Relaxed structures: Sc3Ga2N5

Biaxial strain was applied to Sc3Ga2N5 in the (100) plane. Positive strain is tensile. Indices refer to the conventional cell of the ordered crystal (C2/m). On the cubic axes of the simpler crystal in which Sc and Ga aren't told apart, (100) is of the type {211}. The atoms and the rest of the lattice relaxed, so that the only stress is the imposed one.

Sc3Ga2N5 (C2/m), -0.75% biaxial strain in the (100) plane, relaxed in PBEsol (VASP):
{"group": "C2/m", "cell": {"a": 10.295, "b": 3.086, "c": 7.484, "beta": 118.59}, "sites": [["Ga", "4i", 0.1004, 0, 0.3973], ["N", "2d", 0, 0.5, 0.5], ["N", "4i", 0.1005, 0, 0.8988], ["N", "4i", 0.1979, 0.5, 0.3093], ["Sc", "2b", 0, 0.5, 0], ["Sc", "4i", 0.1976, 0.5, 0.7909]]}

Sc3Ga2N5 (C2/m), -1.5% biaxial strain in the (100) plane, relaxed in PBEsol (VASP):
{"group": "C2/m", "cell": {"a": 10.301, "b": 3.063, "c": 7.427, "beta": 118.12}, "sites": [["Ga", "4i", 0.0996, 0, 0.3966], ["N", "2d", 0, 0.5, 0.5], ["N", "4i", 0.1011, 0, 0.8992], ["N", "4i", 0.1968, 0.5, 0.3088], ["Sc", "2b", 0, 0.5, 0], ["Sc", "4i", 0.1984, 0.5, 0.791]]}

Sc3Ga2N5 (C2/m), -2.25% biaxial strain in the (100) plane, relaxed in PBEsol (VASP):
{"group": "C2/m", "cell": {"a": 10.311, "b": 3.039, "c": 7.371, "beta": 117.66}, "sites": [["Ga", "4i", 0.0986, 0, 0.3957], ["N", "2d", 0, 0.5, 0.5], ["N", "4i", 0.1017, 0, 0.8995], ["N", "4i", 0.1957, 0.5, 0.3083], ["Sc", "2b", 0, 0.5, 0], ["Sc", "4i", 0.1992, 0.5, 0.7909]]}

Sc3Ga2N5 (C2/m), -2.25% biaxial strain in the (100) plane, other dimensions held, relaxed in PBEsol (VASP):
{"group": "C2/m", "cell": {"a": 10.238, "b": 3.039, "c": 7.371, "beta": 118.51}, "sites": [["Ga", "4i", 0.0993, 0, 0.3968], ["N", "2d", 0, 0.5, 0.5], ["N", "4i", 0.1008, 0, 0.8987], ["N", "4i", 0.1973, 0.5, 0.3093], ["Sc", "2b", 0, 0.5, 0], ["Sc", "4i", 0.1989, 0.5, 0.7912]]}
